Li2CrBr4 (C2/m)

Li2CrBr4 was built from Li2CrCl4 (C2/m) by replacing Cl by Br.

Structure relaxed by HSE06 in the program VASP. Relaxed separately: r2SCAN (VASP) and PBEsol (VASP).

Computing times, on virtual CPUs of a shared Intel Xeon server
Method | k-points | One run
HSE06 (VASP) | 2×2×2 | not given
PBEsol (VASP) | 6×6×6 | not given
r2SCAN (VASP) | 6×6×6 | not given
PBEsol+DMFT (w2dynamics) | 8×6×6 | 6.4 min on 8 CPUs
One run is the wall time to compute the 14-atom cell from scratch, at fixed geometry with those k-points, plus any analysis of its bands, orbitals and charges, which differs between methods. Semilocal runs correct the energies, forces and stresses of HSE06 (VASP) for a coarse k-mesh, and a single run's time leaves them out. DMFT's k-points and times are for primitive cells, which can have fewer atoms, and one run covers its bands and all the iterations of its loop.

The formation energy's elemental references include the Br2 molecule. The HSE06 k-mesh is coarse, which can put its gap about 0.1 eV off. Bulk Li2CrBr4 was computed with one antiparallel order, which can lower its symmetry. At its relaxed geometry under PBEsol, the parallel order ends about 20 meV per magnetic atom higher, and no other order was tried.

data_Li2CrBr4
_symmetry_space_group_name_H-M 'C2/m'
_symmetry_Int_Tables_number 12
_cell_length_a 7.95
_cell_length_b 10.724
_cell_length_c 3.97
_cell_angle_alpha 90
_cell_angle_beta 93.76
_cell_angle_gamma 90
loop_
_atom_site_label
_atom_site_fract_x
_atom_site_fract_y
_atom_site_fract_z
Li1 0.25 0.25 0
Br1 0 0.2392 0.5
Br2 0.7595 0 0.0429
Cr1 0 0 0.5

Li has 6 Br at 2.69 to 2.90 Å; Cr has 6 Br at 2.55 to 2.97 Å.

Band gap (eV): HSE06 gives 2.95, r2SCAN gives 0.85, PBEsol gives 0.31
Formation energy (eV/atom): HSE06 gives −1.497, r2SCAN gives −1.538, PBEsol gives −1.254
Volume per atom (Å³): HSE06 gives 24.12, r2SCAN gives 23.54, PBEsol gives 22.57

In HSE06 the gap is indirect; the valence edge is mainly Cr d and Br p. Dynamical mean-field theory (PBEsol+DMFT in w2dynamics; U = 5.7 eV and J = 0.7 eV on Cr d; a static U of 3 eV on Br p) describes the paramagnet at 600 K. Such results depend on U and J, and a gap is typically 0.6 eV off. The paramagnet is an insulator, whose states are 65% Cr d just below the gap and 75% just above. It has a gap of about 1.9 eV and unscreened d moments of up to 4.0 μB.